Relaxed structures: Co2Ni3Cu

In Co2Ni3Cu, a fraction x of the Cu atoms was replaced by Ru. Every composition used one cell of 12 atoms with 2 of these sites, and the atoms and the lattice relaxed.

Co2Ni3Cu (P4/mmm), spin-polarized, relaxed in PBEsol (VASP):
{"group": "P4/mmm", "cell": {"a": 2.45, "c": 10.519}, "sites": [["Co", "2g", 0, 0, 0.1672], ["Cu", "1b", 0, 0, 0.5], ["Ni", "1c", 0.5, 0.5, 0], ["Ni", "2h", 0.5, 0.5, 0.3277]]}

Co2Ni3Ru (P4/mmm), spin-polarized, relaxed in PBEsol (VASP):
{"group": "P4/mmm", "cell": {"a": 2.481, "c": 10.697}, "sites": [["Co", "2g", 0, 0, 0.1612], ["Ni", "1c", 0.5, 0.5, 0], ["Ni", "2h", 0.5, 0.5, 0.3233], ["Ru", "1b", 0, 0, 0.5]]}
